Relaxed structures: MnFePt6

Biaxial strain was applied to MnFePt6 in the (001) plane. Positive strain is tensile. The atoms and the rest of the lattice relaxed, so that the only stress is the imposed one.

MnFePt6 (P4/mmm), +1% biaxial strain in the (001) plane, spin-polarized, relaxed in PBE (VASP):
{"group": "P4/mmm", "cell": {"a": 3.955, "c": 7.757}, "sites": [["Fe", "1a", 0, 0, 0], ["Mn", "1b", 0, 0, 0.5], ["Pt", "1c", 0.5, 0.5, 0], ["Pt", "1d", 0.5, 0.5, 0.5], ["Pt", "4i", 0, 0.5, 0.2469]]}

MnFePt6 (P4/mmm), +2% biaxial strain in the (001) plane, spin-polarized, relaxed in PBE (VASP):
{"group": "P4/mmm", "cell": {"a": 3.994, "c": 7.665}, "sites": [["Fe", "1a", 0, 0, 0], ["Mn", "1b", 0, 0, 0.5], ["Pt", "1c", 0.5, 0.5, 0], ["Pt", "1d", 0.5, 0.5, 0.5], ["Pt", "4i", 0, 0.5, 0.2467]]}

MnFePt6 (P4/mmm), +3% biaxial strain in the (001) plane, spin-polarized, relaxed in PBE (VASP):
{"group": "P4/mmm", "cell": {"a": 4.033, "c": 7.573}, "sites": [["Fe", "1a", 0, 0, 0], ["Mn", "1b", 0, 0, 0.5], ["Pt", "1c", 0.5, 0.5, 0], ["Pt", "1d", 0.5, 0.5, 0.5], ["Pt", "4i", 0, 0.5, 0.2465]]}

MnFePt6 (P4/mmm), +3% biaxial strain in the (001) plane, other dimensions held, spin-polarized, relaxed in PBE (VASP):
{"group": "P4/mmm", "cell": {"a": 4.033, "c": 7.847}, "sites": [["Fe", "1a", 0, 0, 0], ["Mn", "1b", 0, 0, 0.5], ["Pt", "1c", 0.5, 0.5, 0], ["Pt", "1d", 0.5, 0.5, 0.5], ["Pt", "4i", 0, 0.5, 0.246]]}
